Relaxed structures: MnFeCo2Ni4

Shear strain was applied to MnFeCo2Ni4 between [010] and [001]. The strain is the decrease of the right angle between them, in hundredths of a radian. Indices refer to the conventional cell of the ordered crystal (Pmm2). On the tetragonal axes of the simpler crystal in which Co and Ni aren't told apart, [001] is of the type <001> and [010] is of the type <100>. Only the atoms relaxed in the strained cells.

MnFeCo2Ni4 (Pmm2), +1.5% shear strain between [010] and [001], spin-polarized, relaxed in PBEsol:
{"group": "Pm", "cell": {"a": 3.502, "b": 3.494, "c": 6.98, "beta": 90.86}, "sites": [["Co", "1b", 0.0004, 0.5, 0.2436], ["Co", "1b", 0.5001, 0.5, 0.0012], ["Fe", "1a", 0, 0, 0.0019], ["Mn", "1a", 0.0001, 0, 0.4989], ["Ni", "1a", 0.4998, 0, 0.7532], ["Ni", "1a", 0.5001, 0, 0.2487], ["Ni", "1b", 0.5, 0.5, 0.4995], ["Ni", "1b", 0.9996, 0.5, 0.7529]]}

MnFeCo2Ni4 (Pmm2), +3% shear strain between [010] and [001], spin-polarized, relaxed in PBEsol:
{"group": "Pm", "cell": {"a": 3.502, "b": 3.494, "c": 6.981, "beta": 91.72}, "sites": [["Co", "1b", 0.0008, 0.5, 0.2436], ["Co", "1b", 0.5002, 0.5, 0.0012], ["Fe", "1a", 0, 0, 0.0019], ["Mn", "1a", 0.0001, 0, 0.4989], ["Ni", "1a", 0.4996, 0, 0.7532], ["Ni", "1a", 0.5003, 0, 0.2487], ["Ni", "1b", 0.5, 0.5, 0.4995], ["Ni", "1b", 0.9992, 0.5, 0.753]]}

MnFeCo2Ni4 (Pmm2), +4.5% shear strain between [010] and [001], spin-polarized, relaxed in PBEsol:
{"group": "Pm", "cell": {"a": 3.502, "b": 3.494, "c": 6.982, "beta": 92.58}, "sites": [["Co", "1b", 0.0013, 0.5, 0.2435], ["Co", "1b", 0.5003, 0.5, 0.0012], ["Fe", "1a", 0, 0, 0.0018], ["Mn", "1a", 0.0001, 0, 0.4989], ["Ni", "1a", 0.4993, 0, 0.7532], ["Ni", "1a", 0.5004, 0, 0.2487], ["Ni", "1b", 0.4999, 0.5, 0.4995], ["Ni", "1b", 0.9987, 0.5, 0.7531]]}
